Relaxed structures: GeSn3

The amount of Ga in GeSn3 was varied, by putting it in place of one Sn atom (next to 1 Ge and 3 Sn) in cells of 32, 16 and 8 atoms. In each cell the atoms and the lattice relaxed.

Ga substituting for Sn (next to 1 Ge and 3 Sn) in GeSn3 (P2/m), 4.17% Ga, relaxed in LDA:
32
Lattice="-5.107 0 -7.1794 -2.564 -8.8172 7.1869 -2.564 8.8172 7.1869" pbc="T T T"
Sn -6.476 -4.415 -2.179
Sn -6.476 0.007 -2.179
Sn -6.474 4.427 -2.178
Sn -3.824 -0.043 -1.378
Ge -7.687 -6.61 1.263
Ge -7.7 -2.204 1.263
Ge -7.687 2.202 1.263
Ge -7.556 6.613 1.286
Sn -3.802 -4.405 1.353
Sn -3.802 -0.003 1.353
Sn -3.906 4.546 1.438
Sn -5.204 -6.63 2.194
Sn -5.227 -2.204 2.214
Sn -1.157 -0.03 2.178
Sn -5.204 2.222 2.194
Ga -5.265 6.613 2.195
Sn -4.988 6.613 4.806
Sn -5.02 -6.611 4.981
Sn -5.026 -2.204 4.994
Sn -9.038 -0.018 5.009
Sn -5.02 2.203 4.981
Sn -6.388 4.452 5.809
Ge -2.549 -6.624 5.936
Sn -6.412 -4.414 5.891
Ge -2.549 -2.204 5.935
Sn -6.412 0.005 5.891
Ge -2.549 2.216 5.936
Ge -2.582 6.613 5.949
Sn -6.47 -0.138 8.625
Sn -3.796 -4.41 9.362
Sn -3.796 0.002 9.362
Sn -3.721 4.439 9.365

Ga substituting for Sn (next to 1 Ge and 3 Sn) in GeSn3 (P2/m), 8.33% Ga, relaxed in LDA:
16
Lattice="0 8.7554 0 -5.0932 0 -7.1383 -2.5569 -4.3777 7.1456" pbc="T T T"
Ge -5.097 2.189 -5.882
Ge -5.017 6.567 -5.867
Sn -2.413 6.567 -2.35
Sn -6.443 0.008 -2.165
Sn -2.461 2.189 -2.199
Sn -6.443 4.37 -2.165
Sn -3.81 -0.046 -1.31
Sn -3.81 4.423 -1.31
Sn -3.876 0.142 1.423
Sn -3.876 4.236 1.423
Sn -5.166 -2.189 2.161
Sn -1.201 -0.018 2.153
Ga -5.278 2.189 2.181
Sn -1.201 4.396 2.153
Ge -2.548 -2.189 5.9
Ge -2.56 2.189 5.912

Ga substituting for Sn (next to 1 Ge and 3 Sn) in GeSn3 (P2/m), 16.7% Ga, relaxed in LDA:
8
Lattice="0 4.333 0 -2.5494 0 7.0949 7.5834 0 -0.0231" pbc="T T T"
Ge 0.072 2.167 1.267
Sn 3.674 0 1.459
Sn 6.384 0 2.1
Ga 2.385 2.167 2.118
Sn 2.632 2.167 4.743
Sn -1.338 0 4.934
Sn 1.288 0 5.815
Ge 5.04 2.167 5.852
